Cubic ZrTaTi2 from first principles

This crystal was derived from ZrTaNb2 (Fm-3m) by replacing Nb by Ti.

We optimised the atoms and lattice with plane-wave r2SCAN in our DFT code, keeping the symmetry. For comparison we relaxed it with PBEsol (our DFT code).

Computing times, on virtual CPUs of a shared AMD EPYC server
Method | k-points | One run
r2SCAN (our DFT code) | 9×9×9 | 22 s on 1 CPU
PBEsol (our DFT code) | 9×9×9 | 14 s on 1 CPU
SCAN (VASP) | 9×9×9 | not given
TM (VASP) | 9×9×9 | not given
HSE06 (our DFT code) | 7×7×7 | 33 s on 2 CPUs
RPA@r2SCAN (VASP) | n/a | not given
PBEsol+DMFT (w2dynamics) | 16×16×16 | not given
One run is the wall time to compute the 4-atom cell from scratch, at fixed geometry with those k-points, plus any analysis of its bands, orbitals and charges, which differs between methods. The RPA's time for a cell covers about twenty starts of its program, on the primitive cell and several k-meshes, which count as one run. DMFT's k-points and times are for primitive cells, which can have fewer atoms, and one run covers its bands and all the iterations of its loop.

A machine-learned potential finds that this structure, once disturbed, distorts and gains at least 40 meV per atom. The plasma energy is the unscreened one, from the bands' slopes on the Fermi surface, which was sampled on a fine grid of its own, and not on the k-mesh. It is not the plasmon's energy, which is shifted by transitions between bands. Among metals that have been measured, Drude fits to optical data mostly come within 10% of such values for simple and noble metals. They are up to about 40% lower for transition metals and their compounds, and lower still for strongly correlated ones. Spin-orbit coupling can matter with Ta: in tests on metals with 5d elements, it lowered the plasma energy by 5% typically and 17% at most. The product ρλ of resistivity and mean free path follows from the Fermi surface alone, which was sampled on a fine grid of its own, and not on the k-mesh. It assumes one mean free path λ for all electrons, and gives neither ρ nor λ by itself. The smaller it is, the less resistivity a thin film's or wire's surfaces add. As a guide to real films it is rough: among metals that have been measured, fits to resistivity against thickness match it for some, and are larger for most, at times tenfold. Spin-orbit coupling can matter with Ta: in tests on W and Pt, it raised ρλ by 10 to 25%.

The crystal is cubic (Fm-3m). Its primitive cell in JSON:
{"lattice_angstrom": [[0.0, 3.3351, 3.3351], [3.3351, 0.0, 3.3351], [3.3351, 3.3351, 0.0]], "species": ["Zr", "Ti", "Ti", "Ta"], "fractional": [[0.0, 0.0, 0.0], [0.25, 0.25, 0.25], [0.75, 0.75, 0.75], [0.5, 0.5, 0.5]]}

Property | Method and value
Formation energy (eV/atom) | r2SCAN gives 0.150, PBEsol gives 0.112
Volume per atom (Å³) | r2SCAN gives 18.55, PBEsol gives 17.90
Drude plasma energy (mean over directions), in eV | r2SCAN gives 6.00, PBEsol gives 6.45
Resistivity times mean free path, ρλ (mean over directions), in 10⁻¹⁶ Ω m² | r2SCAN gives 5.29, PBEsol gives 4.93

It has no band gap in r2SCAN. It has none in HSE06 either. Dynamical mean-field theory (PBEsol+DMFT in w2dynamics; U = 3.7 eV and J = 0.57 eV on Ti d) describes the paramagnet at 600 K. Such results depend on U and J. The paramagnet is a Fermi liquid. It has a mass enhancement of 1.2 and no large unscreened d moment.

At 0 K, the machine-learned potential MACE-MPA-0 finds it unstable, with imaginary vibration at the zone centre (down to 49i cm⁻¹). In r2SCAN it is unstable against its elements. The RPA's numerical error is about 5 meV per atom in a crystal with a clear gap and 15 in one without, or at times three times that, so it doesn't resolve smaller differences. In RPA@r2SCAN (VASP), at the r2SCAN geometry, this crystal's formation energy from the elements is 0.151 eV/atom.